Li4OS (P-43m)

Li4OS was built from Cu4OS (P-43m; itself made from Cu2O by substitution) by replacing Cu by Ag, then replacing Ag by Li.

Structure relaxed by PBEsol in our DFT code. Also run on that structure: G0W0@LDA (ABINIT). Relaxed separately: the machine-learned potential MACE-MPA-0 and r2SCAN (VASP).

Computing times, on virtual CPUs of a shared Intel Xeon (Granite Rapids) server
Method | k-points | One run
PBEsol (our DFT code) | 6×6×6 | 7.6 s on 1 CPU
r2SCAN (VASP) | 6×6×6 | not given
PBE0@PBE (GPAW) | 3×3×3 | not given
G0W0@LDA (ABINIT) | 3×3×3 | not given
MACE-MPA-0 | n/a | under 1 s on 1 CPU
One run is the wall time to compute the 6-atom cell from scratch, at fixed geometry with those k-points, plus any analysis of its bands, orbitals and charges, which differs between methods.

A machine-learned potential finds that this structure, once disturbed, distorts and gains at least 192 meV per atom. The G0W0@LDA gap is rough, as its k-mesh is coarse. The formation energy's elemental references include the S8 molecule.

Property | PBEsol | G0W0@LDA | MACE-MPA-0 | r2SCAN
Band gap (eV) | 2.64 | 4.53 | n/a | 3.26
Formation energy (eV/atom) | −1.319 | n/a | −1.341 | −1.466
Volume per atom (Å³) | 16.97 | n/a | 18.08 | 17.07
Harmonic-mean electron mass (m_e) | 0.429 | n/a | n/a | 0.458
Harmonic-mean hole mass (m_e) | 1.65 | n/a | n/a | 1.67
Highest TO phonon at Γ (cm⁻¹) | 713 | n/a | 716 | n/a

In PBEsol the gap is indirect; the valence edge is mainly S p and O p; the conduction edge is mainly Li s.

At 0 K, PBEsol finds it unstable against strain.

data_Li4OS
_symmetry_space_group_name_H-M 'P-43m'
_symmetry_Int_Tables_number 215
_cell_length_a 4.67
_cell_length_b 4.67
_cell_length_c 4.67
_cell_angle_alpha 90
_cell_angle_beta 90
_cell_angle_gamma 90
loop_
_atom_site_label
_atom_site_fract_x
_atom_site_fract_y
_atom_site_fract_z
O1 0.5 0.5 0.5
S1 0 0 0
Li1 0.2827 0.2827 0.2827